Relaxed structures: Y3In2Al2GaN8

In Y3In2Al2GaN8, one Y atom in 6 (site 3 of 3) was replaced by Ca, Ti or Zr. All runs used one cell of 32 atoms, in which the atoms and the lattice relaxed.

Ca substituting for Y (site 3 of 3) in Y3In2Al2GaN8 (Cm), 1 in 6, relaxed in PBEsol:
32
Lattice="0.0008 6.3932 0.0017 0.5654 -3.198 -5.6174 -10.5985 -1.5995 0.1352" pbc="T T T"
N -6.198 -1.599 -5.274
N -6.14 1.597 -5.276
Ga -2.216 -1.599 -4.775
Ga -2.221 1.597 -4.737
N -9.051 -3.202 -4.398
N -9.053 0.002 -4.392
Y -4.82 -0.004 -4.148
Y -4.82 3.197 -4.148
N -1.138 -0.003 -3.828
N -1.138 3.202 -3.831
Y -7.715 -1.601 -3.481
Y -7.698 1.597 -3.486
N -3.51 -1.601 -3.053
N -3.476 1.597 -3.065
In 0.22 1.6 -2.776
In 0.213 4.794 -2.787
N -6.421 -0.026 -2.352
N -6.421 3.218 -2.351
Al -2.409 0.018 -2.068
Al -2.409 3.179 -2.068
N -8.924 -1.599 -1.392
N -8.93 1.592 -1.424
Ca -5.021 1.596 -1.322
Y -5.018 4.793 -1.323
N -1.32 1.601 -1.213
N -1.313 4.793 -1.229
Al -7.71 0.019 -0.778
Al -7.71 3.172 -0.778
N -3.669 -0.016 -0.257
N -3.671 3.208 -0.254
In -0.09 -0.003 -0.039
In -0.09 3.201 -0.038

Ti substituting for Y (site 3 of 3) in Y3In2Al2GaN8 (Cm), 1 in 6, relaxed in PBEsol:
32
Lattice="0.0027 6.3599 0.0003 0.5259 -3.18 -5.5604 -10.4458 -1.5944 0.0778" pbc="T T T"
N -6.045 -1.598 -5.347
N -6.121 1.592 -5.283
Ga -2.029 1.591 -4.9
Ga -2.195 -1.59 -4.828
N -8.821 -0.019 -4.467
N -8.884 -3.171 -4.404
Y -4.715 0.004 -4.153
Y -4.709 3.172 -4.154
N -1.184 0.033 -3.786
N -1.176 3.15 -3.785
Y -7.587 1.592 -3.457
Y -7.539 -1.597 -3.449
N -3.45 -1.59 -3.058
N -3.603 1.591 -2.862
In 0.152 -1.586 -2.751
In 0.211 1.586 -2.765
N -6.256 0.081 -2.28
N -6.25 3.088 -2.274
Al -2.449 0.077 -2.044
Al -2.446 3.101 -2.047
N -8.824 -1.595 -1.499
N -8.84 1.577 -1.471
Ti -5.124 1.592 -1.404
Y -4.925 4.766 -1.33
N -1.332 1.585 -1.141
N -1.391 4.774 -1.094
Al -7.62 0.002 -0.749
Al -7.654 3.172 -0.72
N -3.715 0.108 -0.371
N -3.712 3.068 -0.374
In -0.034 0.012 -0.035
In -0.043 3.168 -0.033

Zr substituting for Y (site 3 of 3) in Y3In2Al2GaN8 (Cm), 1 in 6, relaxed in PBEsol:
32
Lattice="0.0023 6.3891 -0.001 0.5307 -3.1935 -5.5805 -10.506 -1.6011 0.0812" pbc="T T T"
N -6.1 -1.603 -5.329
N -6.161 1.596 -5.302
Ga -2.088 1.597 -4.873
Ga -2.19 -1.595 -4.795
N -8.919 -0.009 -4.459
N -8.94 -3.191 -4.433
Y -4.774 0.005 -4.156
Y -4.768 3.187 -4.155
N -1.171 0.015 -3.797
N -1.168 3.183 -3.798
Y -7.613 -1.6 -3.478
Y -7.643 1.598 -3.476
N -3.466 -1.594 -3.068
N -3.537 1.6 -2.971
In 0.205 1.597 -2.772
In 0.183 4.797 -2.757
N -6.327 0.041 -2.315
N -6.321 3.146 -2.316
Al -2.417 0.04 -2.077
Al -2.414 3.157 -2.075
N -8.88 -1.61 -1.49
N -8.88 1.594 -1.463
Zr -5.068 1.595 -1.362
Y -4.974 4.789 -1.341
N -1.338 1.593 -1.161
N -1.393 4.792 -1.112
Al -7.689 -0.015 -0.757
Al -7.702 3.203 -0.749
N -3.716 0.071 -0.344
N -3.709 3.126 -0.345
In -0.052 0.009 -0.032
In -0.051 3.185 -0.033
